Monoclinic Mn2FeAs2O8 from first principles

The starting structure is that of Mg2MnP2O8 (P21/c), with Mn replaced by Fe, Mg replaced by Mn, and P replaced by As.

Method
VASP relaxed the atoms and the lattice in PBE+U, with PBE PAW potentials (O, Mn_pv, Fe_pv, As), a 520 eV cutoff, Gaussian smearing of 0.05 eV, U = 3.9 eV on Mn d, U = 5.3 eV on Fe d and 5×3×3 k-points along the computed cell's own vectors. r2SCAN was run once at that geometry, with no U, from the same starting spins. The spins are collinear and spin–orbit coupling is left out, so no moment has an orbital part. An atom's moment is the part within a sphere round it, so the atoms' moments needn't add up to the cell's. In a test, such moments on V to Ni lay typically 0.2 to 0.4 μB from measured ordered moments. In a test, a search of spin orders like the one below ended with antiparallel spins for three in four known antiferromagnets, and with parallel ones for seven in eight ferromagnets.

Computing times, on virtual CPUs of a shared Intel Xeon server
Method | k-points | Work | Runs | Total CPU time
PBE+U (VASP) | 5×3×3 | 1 cell of 26 atoms, relaxed | 8 | 11 h
r2SCAN (VASP) | 5×3×3 | 1 cell of 26 atoms, fixed geometry | 1 | 3.7 h
A total includes any relaxation, mostly from another method's geometry, and further runs for band edges, spin states, other properties or references, whose cells and meshes can differ.

The PBE+U formation energy is against the pure elements, each relaxed by the same method but with no U on Mn or Fe. It includes the fitted corrections of Wang et al. (2021) that the Materials Project uses: −0.687 eV for each O, −1.668 eV for each Mn and −2.256 eV for each Fe. In a test on known compounds, such values lay typically 0.05 eV per atom from measured enthalpies, and over 0.18 in one case of ten. It doesn't show whether the crystal is stable against other compounds.

Results
Property | Method and value
Net spin moment of the 26-atom cell | PBE+U gives 0.00 μB, r2SCAN gives 0.00 μB
Formation energy | PBE+U gives −1.863 eV/atom
Volume | PBE+U gives 15.01 Å³ per atom

In PBE+U the state given has antiparallel spins that cancel, and a gap at the computed k-points. Its spins started with sizes of 5 μB on Mn and 5 μB on Fe. The crystal was first relaxed from a start with parallel spins, and two other patterns of signs were then tried at that geometry. The lower lay 5 meV per atom of Fe or Mn below the first state, so it was relaxed in its turn and is the one given. The first had parallel spins, with a net moment of 28.00 μB for this cell. So small a difference leaves the true order open. The relaxation kept the symmetry of the atoms and their starting spins. Any distortions of under 0.02 Å were then averaged out.

Structure
The crystal is monoclinic (P21/c). Its 26-atom cell in POSCAR format:
Mn2FeAs2O8
1.0
5.5116 0 0.0559
0 8.7566 0
-4.9184 0 8.0354
O Mn Fe As
16 4 2 4
Direct
0.7362 0.6449 0.0487
0.7362 0.8551 0.5487
0.2638 0.3551 0.9513
0.2638 0.1449 0.4513
0.2902 0.6891 0.1136
0.2902 0.8109 0.6136
0.7098 0.3109 0.8864
0.7098 0.1891 0.3864
0.8114 0.8684 0.259
0.8114 0.6315 0.759
0.1886 0.1316 0.741
0.1886 0.3684 0.241
0.7979 0.5654 0.3601
0.7979 0.9346 0.8601
0.2021 0.4346 0.6399
0.2021 0.0654 0.1399
0.0073 0.6454 0.6095
0.0073 0.8546 0.1095
0.9927 0.3546 0.3905
0.9927 0.1454 0.8905
0 0.5 0
0 0 0.5
0.6505 0.6909 0.196
0.6505 0.8091 0.696
0.3495 0.3091 0.804
0.3495 0.1909 0.304

Spin moments in μB, in the same order of atoms:
PBE+U: −0.03 0.03 −0.03 0.03 −0.03 0.03 −0.03 0.03 −0.01 0.01 −0.01 0.01 0.03 −0.03 0.03 −0.03 4.62 −4.62 4.62 −4.62 −3.77 3.77 0.00 0.00 0.00 0.00
r2SCAN: −0.05 0.05 −0.05 0.05 −0.05 0.05 −0.05 0.05 −0.01 0.01 −0.01 0.01 0.05 −0.05 0.05 −0.05 4.53 −4.53 4.53 −4.53 −3.68 3.68 0.00 0.00 0.00 0.00